Relaxed structures: GeSe

One point defect at a time was put into GeSe: Se-on-Ge antisite; Se vacancy. The perfect cell has 32 atoms. Its lattice was held, and the atoms relaxed.

A neutral Se-on-Ge antisite in GeSe (R3m), 32-atom cell, relaxed in rev-vdW-DF2 (VASP):
{"group": "R3m", "cell": {"a": 15.847, "c": 10.19}, "sites": [["Ge", "9b", 0.0833, 0.1665, 0.6634], ["Ge", "9b", 0.1662, 0.0831, 0.3292], ["Ge", "9b", 0.1682, 0.3365, 0.3331], ["Ge", "18c", 0.0828, 0.4152, 0.6605], ["Se", "3a", 0, 0, 0.0056], ["Se", "3a", 0, 0, 0.5265], ["Se", "9b", 0.0825, 0.1651, 0.1925], ["Se", "9b", 0.1669, 0.3338, 0.8585], ["Se", "9b", 0.1793, 0.0896, 0.8468], ["Se", "18c", 0.0847, 0.4162, 0.195]]}

A neutral Se vacancy in GeSe (R3m), 32-atom cell, relaxed in rev-vdW-DF2 (VASP):
31
Lattice="0 9.1492 -3.3966 7.9234 -4.5746 -3.3966 -7.9234 -4.5746 -3.3966" pbc="T T T"
Ge -0.036 -2.406 -6.866
Ge 2.064 1.231 -6.866
Ge -2.008 -5.64 -6.777
Ge 3.878 4.555 -6.777
Ge 1.922 -5.761 -6.697
Ge -3.94 -2.304 -6.675
Ge 3.841 -2.22 -6.742
Ge 5.948 1.213 -6.697
Ge 0.024 4.561 -6.675
Ge -1.598 0.92 -6.203
Se -0.069 -6.843 -5.371
Se -5.988 3.455 -5.423
Se 5.89 3.478 -5.371
Se -1.938 -3.448 -5.349
Se 1.935 -3.431 -5.34
Se -3.831 0.004 -5.273
Se 3.937 0.036 -5.34
Se -1.921 3.313 -5.273
Se 2.015 3.399 -5.349
Ge -1.829 -0.716 -3.679
Ge -0.296 1.938 -3.679
Ge -4.126 -4.548 -3.453
Ge 1.874 5.844 -3.453
Ge 7.827 -4.521 -3.366
Ge 2.002 -1.158 -3.288
Se 3.935 -2.274 -1.967
Se -2.079 1.198 -1.969
Se -4.133 -2.391 -1.785
Se 0.065 -2.363 -1.843
Se 2.077 1.122 -1.843
Se 0.003 4.772 -1.785
